Mn2Fe2HfZrSi4 (C222)

Mn2Fe2HfZrSi4 was modelled from MnFeZrSi2 (I-4m2) by replacing 50% of the Zr by Hf in an ordered pattern.

How was it computed?
The geometry is from r2SCAN (our DFT code, 500 eV cutoff) under symmetry constraints. Values from the hybrid HSE06 (our DFT code) and PBEsol (our DFT code) follow a separate relaxation.

Computing times, on virtual CPUs of a shared AMD EPYC server
Method | k-points | One run
r2SCAN (our DFT code) | 6×6×6 | 3.6 min on 1 CPU
PBEsol (our DFT code) | 6×6×6 | 2 min on 1 CPU
mTASK (VASP) | 6×6×6 | not given
r2SCAN (our DFT code, second run) | 6×6×6 | 2.6 min on 1 CPU
HSE06 (our DFT code) | 6×6×6 | 2.3 min on 8 CPUs
HSE12 (our DFT code) | 6×6×6 | 3.9 min on 12 CPUs
PBEsol+DMFT (w2dynamics) | 8×6×8 | not given
One run is the wall time to compute the 10-atom cell from scratch, at fixed geometry with those k-points, plus any analysis of its bands, orbitals and charges, which differs between methods. DMFT's k-points and times are for primitive cells, which can have fewer atoms, and one run covers its bands and all the iterations of its loop.

r2SCAN tends to overstate a metal's moments. The formation energy's elemental references include antiferromagnetic fcc Mn. HSE06 tends to make a metal's bands too wide and its moments too large, so a GGA is often nearer to measurement. Bulk Mn2Fe2HfZrSi4 was computed with parallel spins. At its relaxed geometry under PBEsol, one antiparallel start ends within 15 meV per magnetic atom, so the true order is left open. That test may not hold for r2SCAN, which finds much larger moments.

What does the calculation predict?
Formation energy (eV/atom): r2SCAN gives −0.580, HSE06 gives −0.495, PBEsol gives −0.666
Spin moment per atom (μB): r2SCAN gives 0.97, HSE06 gives 1.17, PBEsol gives 0.59
Volume per atom (Å³): r2SCAN gives 14.28, HSE06 gives 14.95, PBEsol gives 13.65
Bulk modulus (GPa): PBEsol gives 187

It has no band gap in r2SCAN. It has none in HSE06 or HSE12 either. Local-orbital PBEsol in the program CP2K has no result, as it didn't converge within the allowed steps. Dynamical mean-field theory (PBEsol+DMFT in w2dynamics; U = 6.6 eV and J = 0.82 eV on Fe d; U = 6 eV and J = 0.76 eV on Mn d) describes the paramagnet at 600 K. Such results depend on U and J. The paramagnet is a bad metal, in which d electrons of Mn scatter too strongly to form quasiparticles, so it has no mass enhancement. It has unscreened d moments of up to 2.5 μB.

What is known of its stability?
At 0 K, r2SCAN finds no imaginary vibration at the zone centre.

Where are the atoms?
The crystal is orthorhombic, C222 (No. 21), with a = 5.211 Å, b = 10.512 Å, c = 5.213 Å. Its sites are Si 4g (0, 0.3907, 0), 4h (0, 0.1096, 1/2); Mn 4k (1/4, 1/4, 0.249); Fe 4k (1/4, 3/4, 0.249); Hf 2a (0, 0, 0); Zr 2c (0, 1/2, 1/2).